Relaxed structures: C4HN5

Hydrostatic pressure was applied to C4HN5. The atoms and the lattice relaxed at each pressure.

C4HN5 (P21/c), at 2 GPa, relaxed in r2SCAN+D3(BJ):
{"group": "P2_1/c", "cell": {"a": 5.872, "b": 10.167, "c": 7.413, "beta": 92.47}, "sites": [["C", "4e", 0.0138, 0.6534, 0.3276], ["C", "4e", 0.1913, 0.2117, 0.2379], ["C", "4e", 0.1933, 0.5938, 0.2368], ["C", "4e", 0.2275, 0.5768, 0.0518], ["H", "4e", 0.3508, 0.5719, 0.6349], ["N", "4e", 0.067, 0.6478, 0.5047], ["N", "4e", 0.2562, 0.5645, 0.8999], ["N", "4e", 0.2653, 0.5887, 0.5138], ["N", "4e", 0.3497, 0.5537, 0.361], ["N", "4e", 0.3601, 0.2413, 0.7902]]}

C4HN5 (P21/c), at 2 GPa, relaxed in rVV10:
{"group": "P2_1/c", "cell": {"a": 5.877, "b": 10.168, "c": 7.45, "beta": 92.06}, "sites": [["C", "4e", 0.0128, 0.6544, 0.3276], ["C", "4e", 0.1927, 0.5936, 0.2364], ["C", "4e", 0.1928, 0.2129, 0.2374], ["C", "4e", 0.2274, 0.5759, 0.0513], ["H", "4e", 0.3514, 0.5725, 0.6355], ["N", "4e", 0.0656, 0.6497, 0.5052], ["N", "4e", 0.2572, 0.563, 0.899], ["N", "4e", 0.2653, 0.5894, 0.5142], ["N", "4e", 0.3502, 0.553, 0.3602], ["N", "4e", 0.3636, 0.24, 0.7881]]}

C4HN5 (P21/c), at 2 GPa, relaxed in r2SCAN+D3(BJ)-ATM:
{"group": "P2_1/c", "cell": {"a": 5.883, "b": 10.193, "c": 7.417, "beta": 92.51}, "sites": [["C", "4e", 0.0143, 0.6533, 0.3278], ["C", "4e", 0.1903, 0.2114, 0.2376], ["C", "4e", 0.1934, 0.5939, 0.237], ["C", "4e", 0.2273, 0.577, 0.052], ["H", "4e", 0.351, 0.5718, 0.6348], ["N", "4e", 0.0677, 0.6477, 0.5048], ["N", "4e", 0.2557, 0.5647, 0.9002], ["N", "4e", 0.2655, 0.5887, 0.5138], ["N", "4e", 0.3497, 0.5538, 0.3611], ["N", "4e", 0.3588, 0.2416, 0.7899]]}

C4HN5 (P21/c), at 4 GPa, relaxed in r2SCAN+D3(BJ):
{"group": "P2_1/c", "cell": {"a": 5.817, "b": 9.725, "c": 7.338, "beta": 91.05}, "sites": [["C", "4e", 0.0096, 0.655, 0.3378], ["C", "4e", 0.1902, 0.5917, 0.2436], ["C", "4e", 0.1976, 0.2149, 0.224], ["C", "4e", 0.2263, 0.5713, 0.0572], ["H", "4e", 0.3522, 0.5751, 0.6423], ["N", "4e", 0.0643, 0.6519, 0.5153], ["N", "4e", 0.2579, 0.5567, 0.9039], ["N", "4e", 0.265, 0.5911, 0.5216], ["N", "4e", 0.3488, 0.5523, 0.3665], ["N", "4e", 0.369, 0.2369, 0.7725]]}

C4HN5 (P21/c), at 4 GPa, relaxed in rVV10:
{"group": "P2_1/c", "cell": {"a": 5.819, "b": 9.757, "c": 7.38, "beta": 90.73}, "sites": [["C", "4e", 0.0084, 0.656, 0.3369], ["C", "4e", 0.1896, 0.5915, 0.2427], ["C", "4e", 0.1994, 0.2161, 0.2248], ["C", "4e", 0.2262, 0.5705, 0.0564], ["H", "4e", 0.3524, 0.5758, 0.6423], ["N", "4e", 0.0625, 0.6537, 0.5149], ["N", "4e", 0.259, 0.5551, 0.9028], ["N", "4e", 0.2646, 0.5916, 0.5213], ["N", "4e", 0.3491, 0.5516, 0.3653], ["N", "4e", 0.3729, 0.2358, 0.7715]]}

C4HN5 (P21/c), at 4 GPa, relaxed in r2SCAN+D3(BJ)-ATM:
{"group": "P2_1/c", "cell": {"a": 5.823, "b": 9.756, "c": 7.343, "beta": 91.16}, "sites": [["C", "4e", 0.0099, 0.6549, 0.3373], ["C", "4e", 0.1903, 0.5919, 0.2434], ["C", "4e", 0.1971, 0.2147, 0.2247], ["C", "4e", 0.2262, 0.5718, 0.057], ["H", "4e", 0.3522, 0.5749, 0.6419], ["N", "4e", 0.0646, 0.6516, 0.5148], ["N", "4e", 0.2576, 0.5574, 0.9038], ["N", "4e", 0.265, 0.5909, 0.5212], ["N", "4e", 0.3488, 0.5524, 0.3663], ["N", "4e", 0.3682, 0.2372, 0.7734]]}

C4HN5 (P21/c), at 6 GPa, relaxed in r2SCAN+D3(BJ):
{"group": "P2_1/c", "cell": {"a": 5.774, "b": 9.425, "c": 7.278, "beta": 90.03}, "sites": [["C", "4e", 0.0071, 0.1564, 0.1549], ["C", "4e", 0.1884, 0.09, 0.2515], ["C", "4e", 0.2019, 0.7174, 0.2861], ["C", "4e", 0.2255, 0.0664, 0.4391], ["H", "4e", 0.3536, 0.0778, 0.8524], ["N", "4e", 0.0627, 0.1553, 0.977], ["N", "4e", 0.2586, 0.0496, 0.5935], ["N", "4e", 0.2652, 0.0932, 0.9729], ["N", "4e", 0.3484, 0.0511, 0.1296], ["N", "4e", 0.3754, 0.7338, 0.7408]]}

C4HN5 (P21/c), at 6 GPa, relaxed in rVV10:
{"group": "P2_1/c", "cell": {"a": 5.783, "b": 9.461, "c": 7.317, "beta": 90.38}, "sites": [["C", "4e", 0.006, 0.1574, 0.155], ["C", "4e", 0.1877, 0.0896, 0.2517], ["C", "4e", 0.2034, 0.7185, 0.2863], ["C", "4e", 0.225, 0.0651, 0.4392], ["H", "4e", 0.3541, 0.0789, 0.8519], ["N", "4e", 0.0612, 0.1574, 0.9768], ["N", "4e", 0.2597, 0.047, 0.5938], ["N", "4e", 0.2651, 0.094, 0.9725], ["N", "4e", 0.3486, 0.0505, 0.1302], ["N", "4e", 0.379, 0.7326, 0.7435]]}

C4HN5 (P21/c), at 6 GPa, relaxed in r2SCAN+D3(BJ)-ATM:
{"group": "P2_1/c", "cell": {"a": 5.78, "b": 9.452, "c": 7.284, "beta": 90.13}, "sites": [["C", "4e", 0.0073, 0.6562, 0.3442], ["C", "4e", 0.1885, 0.5902, 0.248], ["C", "4e", 0.2015, 0.2171, 0.2152], ["C", "4e", 0.2255, 0.5671, 0.0605], ["H", "4e", 0.3534, 0.5775, 0.647], ["N", "4e", 0.0628, 0.6549, 0.5221], ["N", "4e", 0.2585, 0.5506, 0.9062], ["N", "4e", 0.2651, 0.5929, 0.5265], ["N", "4e", 0.3484, 0.5513, 0.37], ["N", "4e", 0.3748, 0.2341, 0.7609]]}
